Relaxed structures: MgZnGa6

One point defect at a time was put into MgZnGa6: Mg vacancy; Ga vacancy (next to 8 Ga and 4 Mg); H interstitial. The perfect cell has 32 atoms. Its lattice was held, and the atoms relaxed.

MgZnGa6 (P4/mmm), relaxed in PBEsol (GPAW):
{"group": "P4/mmm", "cell": {"a": 4.066, "c": 8.421}, "sites": [["Ga", "1c", 0.5, 0.5, 0], ["Ga", "1d", 0.5, 0.5, 0.5], ["Ga", "4i", 0, 0.5, 0.257], ["Mg", "1a", 0, 0, 0], ["Zn", "1b", 0, 0, 0.5]]}

MgZnGa6 (P4/mmm), relaxed in r2SCAN (our DFT code):
{"group": "P4/mmm", "cell": {"a": 4.065, "c": 8.401}, "sites": [["Ga", "1c", 0.5, 0.5, 0], ["Ga", "1d", 0.5, 0.5, 0.5], ["Ga", "4i", 0, 0.5, 0.2558], ["Mg", "1a", 0, 0, 0], ["Zn", "1b", 0, 0, 0.5]]}

A neutral Mg vacancy in MgZnGa6 (P4/mmm), 32-atom cell, relaxed in PBEsol (GPAW):
{"group": "I4/mmm", "cell": {"a": 8.132, "c": 16.843}, "sites": [["Ga", "8f", 0.25, 0.25, 0.25], ["Ga", "8h", 0.2358, 0.2358, 0], ["Ga", "16n", 0, 0.2449, 0.1258], ["Ga", "16n", 0, 0.2496, 0.371], ["Mg", "2b", 0, 0, 0.5], ["Mg", "4c", 0, 0.5, 0], ["Zn", "4d", 0, 0.5, 0.25], ["Zn", "4e", 0, 0, 0.2476]]}

A neutral Mg vacancy in MgZnGa6 (P4/mmm), 32-atom cell, relaxed in r2SCAN (our DFT code):
{"group": "I4/mmm", "cell": {"a": 8.129, "c": 16.802}, "sites": [["Ga", "8f", 0.25, 0.25, 0.25], ["Ga", "8h", 0.2371, 0.2371, 0], ["Ga", "16n", 0, 0.2445, 0.1236], ["Ga", "16n", 0, 0.2491, 0.3698], ["Mg", "2b", 0, 0, 0.5], ["Mg", "4c", 0, 0.5, 0], ["Zn", "4d", 0, 0.5, 0.25], ["Zn", "4e", 0, 0, 0.2429]]}

A neutral Ga vacancy (next to 8 Ga and 4 Mg) in MgZnGa6 (P4/mmm), 32-atom cell, relaxed in PBEsol (GPAW):
{"group": "I4/mmm", "cell": {"a": 8.132, "c": 16.843}, "sites": [["Ga", "2a", 0, 0, 0], ["Ga", "4c", 0, 0.5, 0], ["Ga", "4d", 0, 0.5, 0.25], ["Ga", "4e", 0, 0, 0.2383], ["Ga", "16n", 0, 0.2459, 0.3641], ["Ga", "16n", 0, 0.2515, 0.121], ["Mg", "8h", 0.2201, 0.2201, 0.5], ["Zn", "8f", 0.25, 0.25, 0.25]]}

A neutral Ga vacancy (next to 8 Ga and 4 Mg) in MgZnGa6 (P4/mmm), 32-atom cell, relaxed in r2SCAN (our DFT code):
{"group": "I4/mmm", "cell": {"a": 8.129, "c": 16.802}, "sites": [["Ga", "2a", 0, 0, 0], ["Ga", "4c", 0, 0.5, 0], ["Ga", "4d", 0, 0.5, 0.25], ["Ga", "4e", 0, 0, 0.2367], ["Ga", "16n", 0, 0.246, 0.363], ["Ga", "16n", 0, 0.2495, 0.119], ["Mg", "8h", 0.2189, 0.2189, 0.5], ["Zn", "8f", 0.25, 0.25, 0.25]]}

A neutral H interstitial in MgZnGa6 (P4/mmm), 32-atom cell, relaxed in PBEsol (GPAW):
33
Lattice="0 8.1322 0 -8.1322 0 0 4.0661 4.0661 8.4213" pbc="T T T"
Mg -4.039 4.093 0.043
Mg -0.002 4.07 0.015
Ga -2.022 6.111 0.007
Mg -4.062 8.13 0.015
Mg -0.012 8.12 0.005
Ga -2.038 2.03 0.071
Ga -6.102 6.094 0.071
H -5.19 2.942 1.152
Ga 0.073 2.073 2.132
Ga -6.059 8.205 2.132
Ga -2.008 4.083 2.2
Ga -4.049 6.124 2.2
Ga -0.035 6.161 2.193
Ga -1.971 8.097 2.193
Ga -3.929 1.939 2.296
Ga -6.193 4.203 2.296
Ga -6.055 2.077 4.216
Zn -4.071 4.062 4.169
Ga 2.015 6.229 4.22
Zn 0.05 8.182 4.223
Ga -1.903 10.147 4.22
Zn -0.023 4.144 4.311
Ga -2.038 6.094 4.294
Zn -3.989 8.109 4.311
Ga -2.071 3.977 6.245
Ga -4.155 6.061 6.245
Ga 2.024 4.077 6.264
Ga 0.027 6.132 6.306
Ga -2 8.159 6.306
Ga 2.039 8.164 6.296
Ga -4.055 10.156 6.264
Ga 0.032 10.171 6.296
Ga -2.086 6.046 8.188
